Computed properties of TaNi5 (F-43m)

The starting structure is a calculated one from the Alexandria database (agm002377789).

How was it computed?
The geometry is from r2SCAN (our DFT code, 500 eV cutoff) under symmetry constraints. Single-point runs followed with RPA@r2SCAN (VASP). Values from the hybrid HSE06 (our DFT code) and PBEsol (our DFT code) follow a separate relaxation.

Computing times, on virtual CPUs of a shared Intel Xeon server
Method | k-points | One run
r2SCAN (our DFT code) | 10×10×10 | 2.8 min on 1 CPU
r2SCAN (VASP) | 10×10×10 | not given
PBEsol (our DFT code) | 10×10×10 | 92 s on 1 CPU
r2SCAN (our DFT code, second run) | 10×10×10 | 88 s on 1 CPU
HSE06 (our DFT code) | 8×8×8 | 3 min on 6 CPUs
RPA@r2SCAN (VASP) | n/a | not given
One run is the wall time to compute the 6-atom cell from scratch, at fixed geometry with those k-points, plus any analysis of its bands, orbitals and charges, which differs between methods. The RPA's time for a cell covers about twenty starts of its program, on the primitive cell and several k-meshes, which count as one run.

The properties listed below are for a state with no moment on Ni. The RPA's numerical error is about 5 meV per atom in a crystal with a clear gap and 15 in one without, or at times three times that, so it doesn't resolve smaller differences. Its formation energies count from magnetic elements whose own energies can be 0.1 to 0.2 eV per atom off. HSE06 tends to make a metal's bands too wide and its moments too large, so a GGA is often nearer to measurement. The density of states is a broadened average over interpolated bands, and can be 20% or more from the value at the Fermi level itself.

Where are the atoms?
The crystal is cubic (F-43m). Its primitive cell in extended XYZ format, in Å:
6
Lattice="0 3.2585 3.2585 3.2585 0 3.2585 3.2585 3.2585 0" pbc="T T T"
Ni 4.888 4.888 4.888
Ni 4.069 2.448 4.069
Ni 4.069 4.069 2.448
Ni 2.448 2.448 2.448
Ni 2.448 4.069 4.069
Ta 0 0 0

What does the calculation predict?
Property | Method and value
Formation energy (eV/atom) | r2SCAN gives −0.206, HSE06 gives −0.093, PBEsol gives −0.255, RPA@r2SCAN gives −0.181
Volume per atom (Å³) | r2SCAN gives 11.53, HSE06 gives 11.50, PBEsol gives 11.45
Density of states at E_F (states/eV per atom) | r2SCAN gives 0.69, HSE06 gives 0.44, PBEsol gives 0.74

It has no band gap in r2SCAN, and the states at the Fermi level are mainly Ni d. It has none in HSE06 either.

What is known of its stability?
At 0 K, the machine-learned potential SevenNet-l3i5 finds it unstable, with imaginary vibration at the zone centre (down to 66i cm⁻¹).